Relaxed structures: CoFe3

Films of CoFe3 with (110) faces were cut to different thicknesses. Each has the bulk's composition, and bare surfaces. The in-plane lattice was held at the bulk's, and all atoms relaxed.

The (110) surface of CoFe3 (P4/mmm), 4.0 Å film, spin-polarized, relaxed in PBEsol (VASP):
8
Lattice="3.9547 0 0 0 5.6237 0 0 0 14.9774" pbc="T T F"
Fe 0 0 6.544
Fe 1.977 1.417 6.518
Fe 1.977 4.207 6.518
Co 0 2.812 6.595
Fe 1.977 0 8.433
Co 1.977 2.812 8.382
Fe 0 1.417 8.459
Fe 0 4.207 8.459

The (110) surface of CoFe3 (P4/mmm), 5.9 Å film, spin-polarized, relaxed in PBEsol (VASP):
12
Lattice="3.9547 0 0 0 5.6237 0 0 0 16.9547" pbc="T T F"
Fe 0 0 6.484
Fe 1.977 1.437 6.508
Fe 1.977 4.187 6.508
Co 0 2.812 6.599
Fe 1.977 0 8.477
Fe 0 1.391 8.477
Co 1.977 2.812 8.477
Fe 0 4.232 8.477
Fe 1.977 1.437 10.447
Co 0 2.812 10.356
Fe 1.977 4.187 10.447
Fe 0 0 10.471

The (110) surface of CoFe3 (P4/mmm), 7.9 Å film, spin-polarized, relaxed in PBEsol (VASP):
16
Lattice="3.9547 0 0 0 5.6237 0 0 0 18.9321" pbc="T T F"
Fe 0 0 6.497
Fe 1.977 1.436 6.503
Fe 1.977 4.188 6.503
Co 0 2.812 6.603
Fe 1.977 0 8.452
Fe 0 1.402 8.474
Co 1.977 2.812 8.48
Fe 0 4.221 8.474
Fe 0 0 10.48
Fe 1.977 1.402 10.458
Co 0 2.812 10.452
Fe 1.977 4.221 10.458
Co 1.977 2.812 12.329
Fe 1.977 0 12.435
Fe 0 1.436 12.429
Fe 0 4.188 12.429
